Relaxed structures: Y2Mo2O7

A uniaxial stress strained Y2Mo2O7 along [001]. Positive strain is tensile. The atoms and the rest of the lattice relaxed, so that the only stress is the imposed one.

Y2Mo2O7 (Fd-3m), -0.8% uniaxial strain along [001], spin-polarized, relaxed in r2SCAN (VASP):
{"group": "I4_1/amd", "origin": 2, "cell": {"a": 7.283, "c": 10.193}, "sites": [["Mo", "8d", 0, 0, 0.5], ["O", "4a", 0, 0.25, 0.875], ["O", "8e", 0, 0.25, 0.1634], ["O", "16g", 0.2124, 0.0376, 0.375], ["Y", "8c", 0, 0, 0]]}

Y2Mo2O7 (Fd-3m), -0.8% uniaxial strain along [001], spin-polarized, relaxed in PBEsol (Quantum ESPRESSO):
{"group": "I4_1/amd", "origin": 2, "cell": {"a": 7.23, "c": 10.119}, "sites": [["Mo", "8d", 0, 0, 0.5], ["O", "4a", 0, 0.25, 0.875], ["O", "8e", 0, 0.25, 0.1631], ["O", "16g", 0.2128, 0.0372, 0.375], ["Y", "8c", 0, 0, 0]]}

Y2Mo2O7 (Fd-3m), +0.8% uniaxial strain along [001], spin-polarized, relaxed in r2SCAN (VASP):
{"group": "I4_1/amd", "origin": 2, "cell": {"a": 7.249, "c": 10.357}, "sites": [["Mo", "8d", 0, 0, 0.5], ["O", "4a", 0, 0.25, 0.875], ["O", "8e", 0, 0.25, 0.1626], ["O", "16g", 0.2116, 0.0384, 0.375], ["Y", "8c", 0, 0, 0]]}

Y2Mo2O7 (Fd-3m), +0.8% uniaxial strain along [001], spin-polarized, relaxed in PBEsol (Quantum ESPRESSO):
{"group": "I4_1/amd", "origin": 2, "cell": {"a": 7.196, "c": 10.282}, "sites": [["Mo", "8d", 0, 0, 0.5], ["O", "4a", 0, 0.25, 0.875], ["O", "8e", 0, 0.25, 0.1622], ["O", "16g", 0.212, 0.038, 0.375], ["Y", "8c", 0, 0, 0]]}

Y2Mo2O7 (Fd-3m), +1.6% uniaxial strain along [001], spin-polarized, relaxed in r2SCAN (VASP):
{"group": "I4_1/amd", "origin": 2, "cell": {"a": 7.232, "c": 10.44}, "sites": [["Mo", "8d", 0, 0, 0.5], ["O", "4a", 0, 0.25, 0.875], ["O", "8e", 0, 0.25, 0.1622], ["O", "16g", 0.2112, 0.0388, 0.375], ["Y", "8c", 0, 0, 0]]}

Y2Mo2O7 (Fd-3m), +1.6% uniaxial strain along [001], spin-polarized, relaxed in PBEsol (Quantum ESPRESSO):
{"group": "I4_1/amd", "origin": 2, "cell": {"a": 7.18, "c": 10.364}, "sites": [["Mo", "8d", 0, 0, 0.5], ["O", "4a", 0, 0.25, 0.875], ["O", "8e", 0, 0.25, 0.1617], ["O", "16g", 0.2115, 0.0385, 0.375], ["Y", "8c", 0, 0, 0]]}

Y2Mo2O7 (Fd-3m), +1.6% uniaxial strain along [001], other dimensions held, spin-polarized, relaxed in r2SCAN (VASP):
{"group": "I4_1/amd", "origin": 2, "cell": {"a": 7.266, "c": 10.44}, "sites": [["Mo", "8d", 0, 0, 0.5], ["O", "4a", 0, 0.25, 0.875], ["O", "8e", 0, 0.25, 0.1628], ["O", "16g", 0.211, 0.039, 0.375], ["Y", "8c", 0, 0, 0]]}

Y2Mo2O7 (Fd-3m), +1.6% uniaxial strain along [001], other dimensions held, spin-polarized, relaxed in PBEsol (Quantum ESPRESSO):
{"group": "I4_1/amd", "origin": 2, "cell": {"a": 7.213, "c": 10.364}, "sites": [["Mo", "8d", 0, 0, 0.5], ["O", "4a", 0, 0.25, 0.875], ["O", "8e", 0, 0.25, 0.1624], ["O", "16g", 0.2113, 0.0387, 0.375], ["Y", "8c", 0, 0, 0]]}
